Ca3Mn2O6 (R-3c)

The starting structure is that of Ca3ZnMnO6 (R-3c), with Zn replaced by Mn.

VASP relaxed the atoms and the lattice in PBE+U, with PBE PAW potentials (O, Ca_pv, Mn_pv), a 520 eV cutoff, Gaussian smearing of 0.05 eV, U = 3.9 eV on Mn d and 4×4×4 k-points along the computed cell's own vectors. r2SCAN was run once at that geometry, with no U, from the same starting spins. The spins are collinear and spin–orbit coupling is left out, so no moment has an orbital part. An atom's moment is the part within a sphere round it, so the atoms' moments needn't add up to the cell's. In a test, such moments on V to Ni lay typically 0.2 to 0.4 μB from measured ordered moments. In a test, a search of spin orders like the one below ended with antiparallel spins for three in four known antiferromagnets, and with parallel ones for seven in eight ferromagnets.

Computing times, on virtual CPUs of a shared Intel Xeon server
Method | k-points | Work | Runs | Total CPU time
PBE+U (VASP) | 4×4×4 | 1 cell of 22 atoms, relaxed | 6 | 79 min
r2SCAN (VASP) | 4×4×4 | 1 cell of 22 atoms, fixed geometry | 1 | 30 min
A total includes any relaxation, mostly from another method's geometry, and further runs for band edges, spin states, other properties or references, whose cells and meshes can differ.

The PBE+U formation energy is against the pure elements, each relaxed by the same method but with no U on Mn. It includes the fitted corrections of Wang et al. (2021) that the Materials Project uses: −0.687 eV for each O and −1.668 eV for each Mn. In a test on known compounds, such values lay typically 0.05 eV per atom from measured enthalpies, and over 0.18 in one case of ten. It doesn't show whether the crystal is stable against other compounds.

The crystal is trigonal, R-3c (No. 167, hexagonal axes), with a = 9.233 Å, c = 10.841 Å. These and the sites are of the conventional cell, and the computed one has 22 atoms.

Element | Site | Position | Spin moment in PBE+U (μB) | Spin moment in r2SCAN (μB)
O | 36f | 0.1812, 0.0266, 0.1056 | 0.05 | 0.03
Ca | 18e | 0, 0.3612, 1/4 | 0.01 | 0.01
Mn | 6b | 0, 0, 0 | −3.02 | −2.77
Mn | 6a | 0, 0, 1/4 | 4.53 | 4.40

Net spin moment of the 22-atom cell: PBE+U gives 4.00 μB, r2SCAN gives 4.00 μB
Formation energy: PBE+U gives −2.752 eV/atom
Volume: PBE+U gives 12.13 Å³ per atom

In PBE+U the state given has antiparallel spins that don't cancel, and a gap at the computed k-points. Its spins started with sizes of 5 μB on Mn. The crystal was first relaxed from a start with parallel spins, and two other patterns of signs were then tried at that geometry. The lower lay 60 meV per atom of Mn below the first state, so it was relaxed in its turn and is the one given. The first had parallel spins, with a net moment of 16.00 μB for this cell. An order that wasn't tried may lie lower. The relaxation kept the symmetry of the atoms and their starting spins. Any distortions of under 0.02 Å were then averaged out.